Relaxed structures: SnSi3

Biaxial strain was applied to SnSi3 in the (001) plane. Positive strain is tensile. Indices refer to the conventional cell of the ordered crystal (Cm). On the cubic axes of the simpler crystal in which Si and Sn aren't told apart, (001) is of the type {311}. The atoms and the rest of the lattice relaxed, so that the only stress is the imposed one.

SnSi3 (Cm), relaxed in HSE06 (our DFT code):
{"group": "Cm", "cell": {"a": 13.365, "b": 4.035, "c": 7.015, "beta": 99.84}, "sites": [["Si", "2a", 0.0605, 0.5, 0.1794], ["Si", "2a", 0.1138, 0, 0.352], ["Si", "2a", 0.1359, 0.5, 0.8981], ["Si", "2a", 0.3154, 0.5, 0.9452], ["Si", "2a", 0.369, 0.5, 0.6437], ["Si", "2a", 0.3807, 0, 0.1074], ["Sn", "2a", 0.0646, 0, 0.6938], ["Sn", "2a", 0.3099, 0, 0.4305]]}

SnSi3 (Cm), relaxed in PBEsol (our DFT code):
{"group": "Cm", "cell": {"a": 13.342, "b": 4.032, "c": 6.999, "beta": 99.85}, "sites": [["Si", "2a", 0.0605, 0.5, 0.1795], ["Si", "2a", 0.1135, 0, 0.3516], ["Si", "2a", 0.1361, 0.5, 0.8987], ["Si", "2a", 0.3155, 0.5, 0.9456], ["Si", "2a", 0.3689, 0.5, 0.6438], ["Si", "2a", 0.3809, 0, 0.1067], ["Sn", "2a", 0.0647, 0, 0.6941], ["Sn", "2a", 0.3099, 0, 0.4299]]}

SnSi3 (Cm), relaxed in r2SCAN-L (VASP):
{"group": "Cm", "cell": {"a": 13.354, "b": 4.031, "c": 7.018, "beta": 99.81}, "sites": [["Si", "2a", 0.0605, 0.5, 0.1784], ["Si", "2a", 0.1134, 0, 0.3507], ["Si", "2a", 0.1363, 0.5, 0.8986], ["Si", "2a", 0.3155, 0.5, 0.946], ["Si", "2a", 0.3687, 0.5, 0.6451], ["Si", "2a", 0.381, 0, 0.1072], ["Sn", "2a", 0.0646, 0, 0.6934], ["Sn", "2a", 0.3099, 0, 0.4306]]}

SnSi3 (Cm), relaxed in LDA (CP2K):
{"group": "Cm", "cell": {"a": 13.208, "b": 3.992, "c": 6.921, "beta": 99.92}, "sites": [["Si", "2a", 0.0606, 0.5, 0.1801], ["Si", "2a", 0.1143, 0, 0.3533], ["Si", "2a", 0.1354, 0.5, 0.8971], ["Si", "2a", 0.3153, 0.5, 0.9448], ["Si", "2a", 0.3693, 0.5, 0.6423], ["Si", "2a", 0.3805, 0, 0.1078], ["Sn", "2a", 0.0646, 0, 0.6941], ["Sn", "2a", 0.31, 0, 0.4306]]}

SnSi3 (Cm), -1.5% biaxial strain in the (001) plane, relaxed in HSE06 (our DFT code):
{"group": "Cm", "cell": {"a": 13.164, "b": 3.975, "c": 7.072, "beta": 99.27}, "sites": [["Si", "2a", 0.0608, 0.5, 0.1796], ["Si", "2a", 0.1134, 0, 0.3527], ["Si", "2a", 0.1355, 0.5, 0.8987], ["Si", "2a", 0.3156, 0.5, 0.9446], ["Si", "2a", 0.3686, 0.5, 0.6443], ["Si", "2a", 0.3805, 0, 0.1075], ["Sn", "2a", 0.0651, 0, 0.6929], ["Sn", "2a", 0.3105, 0, 0.4298]]}

SnSi3 (Cm), -1.5% biaxial strain in the (001) plane, relaxed in PBEsol (our DFT code):
{"group": "Cm", "cell": {"a": 13.142, "b": 3.971, "c": 7.061, "beta": 99.26}, "sites": [["Si", "2a", 0.0608, 0.5, 0.1798], ["Si", "2a", 0.1132, 0, 0.3526], ["Si", "2a", 0.1357, 0.5, 0.8994], ["Si", "2a", 0.3157, 0.5, 0.9449], ["Si", "2a", 0.3684, 0.5, 0.6443], ["Si", "2a", 0.3806, 0, 0.1068], ["Sn", "2a", 0.0652, 0, 0.6932], ["Sn", "2a", 0.3105, 0, 0.4291]]}

SnSi3 (Cm), -1.5% biaxial strain in the (001) plane, relaxed in r2SCAN (our DFT code):
{"group": "Cm", "cell": {"a": 13.179, "b": 3.98, "c": 7.08, "beta": 99.27}, "sites": [["Si", "2a", 0.0608, 0.5, 0.1794], ["Si", "2a", 0.1134, 0, 0.3524], ["Si", "2a", 0.1356, 0.5, 0.8989], ["Si", "2a", 0.3156, 0.5, 0.9447], ["Si", "2a", 0.3685, 0.5, 0.6446], ["Si", "2a", 0.3805, 0, 0.1074], ["Sn", "2a", 0.0652, 0, 0.6929], ["Sn", "2a", 0.3105, 0, 0.4299]]}

SnSi3 (Cm), -1.5% biaxial strain in the (001) plane, relaxed in r2SCAN-L (VASP):
{"group": "Cm", "cell": {"a": 13.154, "b": 3.97, "c": 7.075, "beta": 99.23}, "sites": [["Si", "2a", 0.0607, 0.5, 0.179], ["Si", "2a", 0.1131, 0, 0.3516], ["Si", "2a", 0.1359, 0.5, 0.8995], ["Si", "2a", 0.3157, 0.5, 0.945], ["Si", "2a", 0.3683, 0.5, 0.6454], ["Si", "2a", 0.3807, 0, 0.1069], ["Sn", "2a", 0.0651, 0, 0.6928], ["Sn", "2a", 0.3106, 0, 0.4298]]}

SnSi3 (Cm), +1.5% biaxial strain in the (001) plane, relaxed in HSE06 (our DFT code):
{"group": "Cm", "cell": {"a": 13.565, "b": 4.096, "c": 6.962, "beta": 100.41}, "sites": [["Si", "2a", 0.0603, 0.5, 0.1792], ["Si", "2a", 0.1141, 0, 0.3515], ["Si", "2a", 0.1362, 0.5, 0.8975], ["Si", "2a", 0.3153, 0.5, 0.9456], ["Si", "2a", 0.3694, 0.5, 0.6431], ["Si", "2a", 0.381, 0, 0.1074], ["Sn", "2a", 0.0642, 0, 0.6946], ["Sn", "2a", 0.3094, 0, 0.4311]]}

SnSi3 (Cm), +1.5% biaxial strain in the (001) plane, relaxed in PBEsol (our DFT code):
{"group": "Cm", "cell": {"a": 13.542, "b": 4.092, "c": 6.94, "beta": 100.48}, "sites": [["Si", "2a", 0.1189, 0.5, 0.8934], ["Si", "2a", 0.1307, 0, 0.3567], ["Si", "2a", 0.1846, 0, 0.0537], ["Si", "2a", 0.3634, 0, 0.1018], ["Si", "2a", 0.3862, 0.5, 0.6492], ["Si", "2a", 0.4398, 0, 0.8208], ["Sn", "2a", 0.1907, 0.5, 0.5695], ["Sn", "2a", 0.4357, 0.5, 0.305]]}

SnSi3 (Cm), +1.5% biaxial strain in the (001) plane, relaxed in r2SCAN (our DFT code):
{"group": "Cm", "cell": {"a": 13.581, "b": 4.101, "c": 6.971, "beta": 100.41}, "sites": [["Si", "2a", 0.119, 0.5, 0.8926], ["Si", "2a", 0.1306, 0, 0.3565], ["Si", "2a", 0.1847, 0, 0.0543], ["Si", "2a", 0.3637, 0, 0.1024], ["Si", "2a", 0.386, 0.5, 0.6489], ["Si", "2a", 0.4397, 0, 0.8211], ["Sn", "2a", 0.1906, 0.5, 0.5687], ["Sn", "2a", 0.4357, 0.5, 0.3055]]}

SnSi3 (Cm), +1.5% biaxial strain in the (001) plane, relaxed in r2SCAN-L (VASP):
{"group": "Cm", "cell": {"a": 13.554, "b": 4.091, "c": 6.962, "beta": 100.4}, "sites": [["Si", "2a", 0.0603, 0.5, 0.1784], ["Si", "2a", 0.1136, 0, 0.3503], ["Si", "2a", 0.1368, 0.5, 0.8983], ["Si", "2a", 0.3155, 0.5, 0.9461], ["Si", "2a", 0.3691, 0.5, 0.6442], ["Si", "2a", 0.3813, 0, 0.107], ["Sn", "2a", 0.0642, 0, 0.6947], ["Sn", "2a", 0.3093, 0, 0.431]]}

SnSi3 (Cm), +3% biaxial strain in the (001) plane, relaxed in HSE06 (our DFT code):
{"group": "Cm", "cell": {"a": 13.766, "b": 4.156, "c": 6.913, "beta": 101.0}, "sites": [["Si", "2a", 0.1188, 0.5, 0.8926], ["Si", "2a", 0.1302, 0, 0.3574], ["Si", "2a", 0.1848, 0, 0.054], ["Si", "2a", 0.3636, 0, 0.103], ["Si", "2a", 0.3856, 0.5, 0.649], ["Si", "2a", 0.4398, 0, 0.821], ["Sn", "2a", 0.191, 0.5, 0.5683], ["Sn", "2a", 0.4361, 0.5, 0.3045]]}

SnSi3 (Cm), +3% biaxial strain in the (001) plane, relaxed in PBEsol (our DFT code):
{"group": "Cm", "cell": {"a": 13.743, "b": 4.152, "c": 6.884, "beta": 101.15}, "sites": [["Si", "2a", 0.1187, 0.5, 0.8935], ["Si", "2a", 0.1304, 0, 0.3572], ["Si", "2a", 0.1847, 0, 0.0532], ["Si", "2a", 0.3631, 0, 0.1022], ["Si", "2a", 0.386, 0.5, 0.65], ["Si", "2a", 0.44, 0, 0.821], ["Sn", "2a", 0.1911, 0.5, 0.5689], ["Sn", "2a", 0.4361, 0.5, 0.304]]}

SnSi3 (Cm), +3% biaxial strain in the (001) plane, relaxed in r2SCAN (our DFT code):
{"group": "Cm", "cell": {"a": 13.782, "b": 4.162, "c": 6.922, "beta": 100.99}, "sites": [["Si", "2a", 0.1188, 0.5, 0.8926], ["Si", "2a", 0.1303, 0, 0.357], ["Si", "2a", 0.1848, 0, 0.0539], ["Si", "2a", 0.3635, 0, 0.1029], ["Si", "2a", 0.3857, 0.5, 0.6495], ["Si", "2a", 0.4398, 0, 0.8213], ["Sn", "2a", 0.191, 0.5, 0.5682], ["Sn", "2a", 0.4361, 0.5, 0.3046]]}

SnSi3 (Cm), +3% biaxial strain in the (001) plane, relaxed in r2SCAN-L (VASP):
{"group": "Cm", "cell": {"a": 13.755, "b": 4.151, "c": 6.912, "beta": 101.0}, "sites": [["Si", "2a", 0.0601, 0.5, 0.1783], ["Si", "2a", 0.1138, 0, 0.3499], ["Si", "2a", 0.137, 0.5, 0.8979], ["Si", "2a", 0.3154, 0.5, 0.9463], ["Si", "2a", 0.3695, 0.5, 0.6434], ["Si", "2a", 0.3815, 0, 0.107], ["Sn", "2a", 0.064, 0, 0.6957], ["Sn", "2a", 0.3088, 0, 0.4316]]}

SnSi3 (Cm), +3% biaxial strain in the (001) plane, relaxed in LDA (CP2K):
{"group": "Cm", "cell": {"a": 13.604, "b": 4.112, "c": 6.815, "beta": 101.13}, "sites": [["Si", "2a", 0.0602, 0.5, 0.1797], ["Si", "2a", 0.1148, 0, 0.3519], ["Si", "2a", 0.1361, 0.5, 0.8962], ["Si", "2a", 0.3151, 0.5, 0.9458], ["Si", "2a", 0.37, 0.5, 0.6413], ["Si", "2a", 0.3809, 0, 0.1076], ["Sn", "2a", 0.0639, 0, 0.6958], ["Sn", "2a", 0.3091, 0, 0.4318]]}

SnSi3 (Cm), +3% biaxial strain in the (001) plane, other dimensions held, relaxed in HSE06 (our DFT code):
{"group": "Cm", "cell": {"a": 13.766, "b": 4.156, "c": 7.021, "beta": 100.12}, "sites": [["Si", "2a", 0.0602, 0.5, 0.179], ["Si", "2a", 0.1144, 0, 0.3514], ["Si", "2a", 0.1361, 0.5, 0.8967], ["Si", "2a", 0.3152, 0.5, 0.9453], ["Si", "2a", 0.3697, 0.5, 0.6427], ["Si", "2a", 0.3809, 0, 0.1076], ["Sn", "2a", 0.0641, 0, 0.6952], ["Sn", "2a", 0.3093, 0, 0.4321]]}

SnSi3 (Cm), +3% biaxial strain in the (001) plane, other dimensions held, relaxed in PBEsol (our DFT code):
{"group": "Cm", "cell": {"a": 13.742, "b": 4.152, "c": 7.005, "beta": 100.14}, "sites": [["Si", "2a", 0.0601, 0.5, 0.179], ["Si", "2a", 0.1141, 0, 0.3507], ["Si", "2a", 0.1365, 0.5, 0.8974], ["Si", "2a", 0.3153, 0.5, 0.9459], ["Si", "2a", 0.3695, 0.5, 0.6429], ["Si", "2a", 0.3811, 0, 0.1069], ["Sn", "2a", 0.0643, 0, 0.6956], ["Sn", "2a", 0.3092, 0, 0.4317]]}

SnSi3 (Cm), +3% biaxial strain in the (001) plane, other dimensions held, relaxed in r2SCAN (our DFT code):
{"group": "Cm", "cell": {"a": 13.781, "b": 4.162, "c": 7.03, "beta": 100.12}, "sites": [["Si", "2a", 0.0602, 0.5, 0.1788], ["Si", "2a", 0.1143, 0, 0.351], ["Si", "2a", 0.1362, 0.5, 0.8969], ["Si", "2a", 0.3152, 0.5, 0.9454], ["Si", "2a", 0.3696, 0.5, 0.6431], ["Si", "2a", 0.381, 0, 0.1075], ["Sn", "2a", 0.0642, 0, 0.6951], ["Sn", "2a", 0.3093, 0, 0.4323]]}

SnSi3 (Cm), +3% biaxial strain in the (001) plane, other dimensions held, relaxed in r2SCAN-L (VASP):
{"group": "Cm", "cell": {"a": 13.755, "b": 4.151, "c": 7.024, "beta": 100.1}, "sites": [["Si", "2a", 0.0601, 0.5, 0.1781], ["Si", "2a", 0.1138, 0, 0.3501], ["Si", "2a", 0.1367, 0.5, 0.8974], ["Si", "2a", 0.3154, 0.5, 0.9458], ["Si", "2a", 0.3694, 0.5, 0.6439], ["Si", "2a", 0.3812, 0, 0.1073], ["Sn", "2a", 0.0643, 0, 0.6952], ["Sn", "2a", 0.3091, 0, 0.4323]]}
